Hexagonal MgZnSe2 from first principles

This crystal was built from MgZnSe2 (P3m1; itself made from ZnS by substitution) by rearranging the Mg and Zn atoms into a pattern of space group P3m1.

Method
The geometry is from PBE (VASP, 500 eV cutoff) under symmetry constraints. Values from the machine-learned potential PET-OMat-S follow a separate relaxation.

Computing times, on virtual CPUs of a shared server
Method | k-points | One run
PBE (VASP) | 7×7×2 | not given
rSCAN (GPAW) | 7×7×2 | 28 min on 2 CPUs
HSE06 (VASP) | 4×4×1 | not given
PET-OMat-S | n/a | under 1 s on 1 CPU
One run is the wall time to compute the 8-atom cell from scratch, at fixed geometry with those k-points, plus any analysis of its bands, orbitals and charges, which differs between methods.

Structure
The crystal is hexagonal, P63mc (No. 186), with a = 4.145 Å, c = 13.591 Å. Its sites are Mg 2b (1/3, 2/3, 0.2499); Zn 2a (0, 0, 0.0003); Se 2b (1/3, 2/3, 0.4416), 2a (0, 0, 0.1831). Mg has 4 Se at 2.56 to 2.61 Å; Zn has 4 Se at 2.48 to 2.52 Å.

Stability
At 0 K, PBE finds no imaginary vibration at the zone centre.

Properties
Formation energy (eV/atom): PBE gives −0.966, PET-OMat-S gives −0.967
Mean static permittivity: PBE gives 9.1
Bulk modulus (GPa): PBE gives 50, PET-OMat-S gives 49
Mean electronic permittivity: PBE gives 5.88
Shear modulus (GPa): PBE gives 20, PET-OMat-S gives 20